W2Sn2S7Se (Cm)

W2Sn2S7Se was derived from W2Mo2S7Se (Cm; itself made from MoS2 by substitution) by replacing Mo by Sn.

Structure relaxed by PBE+D3(BJ) in the program VASP.

Computing times, on virtual CPUs of a shared server
Method | k-points | One run
PBE+D3(BJ) (VASP) | 10×6×10 | 3 min on 12 CPUs
One run is the wall time to compute the 12-atom cell from scratch, at fixed geometry with those k-points, plus any analysis of its bands, orbitals and charges, which differs between methods.

The density of states is a broadened average over interpolated bands, and can be 20% or more from the value at the Fermi level itself. The formation energy's elemental references include the S8 molecule.

The crystal is monoclinic (Cm). Its primitive cell in extended XYZ format, in Å:
12
Lattice="0 3.3596 0 -6.3397 0 -0.0784 3.3224 -1.6798 11.6998" pbc="T T T"
S -4.416 0 4.354
S 1.395 1.68 7.273
S 1.34 1.68 10.304
S -0.722 1.68 4.568
S -2.317 0 7.09
S -0.792 1.68 1.437
S -2.238 0 10.211
Se -4.304 0 1.194
Sn -0.953 1.68 8.591
Sn -2.059 0 3.053
W 2.259 0 8.823
W -5.297 1.68 2.832

Formation energy (eV/atom): PBE+D3(BJ) gives −0.388
Volume per atom (Å³): PBE+D3(BJ) gives 20.69
Density of states within 0.4 eV of E_F (states/eV per atom): PBE+D3(BJ) gives 0.32

It has no band gap in PBE+D3(BJ), and the states at the Fermi level are mainly W d and S p.